Relaxed structures: Sc2Ge2Te5

In Sc2Ge2Te5, one Te atom in 20 (next to 6 Ge) was replaced by Br or Sb. All runs used one cell of 36 atoms, in which the atoms and the lattice relaxed.

Br substituting for Te (next to 6 Ge) in Sc2Ge2Te5 (P-3m1), 1 in 20, spin-polarized, relaxed in rev-vdW-DF2 (VASP):
{"group": "P-3m1", "cell": {"a": 8.335, "c": 17.099}, "sites": [["Br", "1a", 0, 0, 0], ["Ge", "2d", "1/3", "2/3", 0.1004], ["Ge", "6i", 0.1696, 0.3393, 0.8955], ["Sc", "2c", 0, 0, 0.3158], ["Sc", "6i", 0.004, 0.502, 0.3177], ["Te", "2d", "1/3", "2/3", 0.4078], ["Te", "2d", "1/3", "2/3", 0.7977], ["Te", "3e", 0, 0.5, 0], ["Te", "6i", 0.1667, 0.3334, 0.5954], ["Te", "6i", 0.1678, 0.3355, 0.2056]]}

Sb substituting for Te (next to 6 Ge) in Sc2Ge2Te5 (P-3m1), 1 in 20, relaxed in rev-vdW-DF2 (VASP):
{"group": "P-3m1", "cell": {"a": 8.303, "c": 17.076}, "sites": [["Ge", "2d", "1/3", "2/3", 0.1025], ["Ge", "6i", 0.1624, 0.3249, 0.9016], ["Sb", "1a", 0, 0, 0], ["Sc", "2c", 0, 0, 0.3174], ["Sc", "6i", 0.0031, 0.5016, 0.6837], ["Te", "2d", "1/3", "2/3", 0.4039], ["Te", "2d", "1/3", "2/3", 0.7929], ["Te", "3e", 0, 0.5, 0], ["Te", "6i", 0.1663, 0.3326, 0.2058], ["Te", "6i", 0.1664, 0.3329, 0.5936]]}
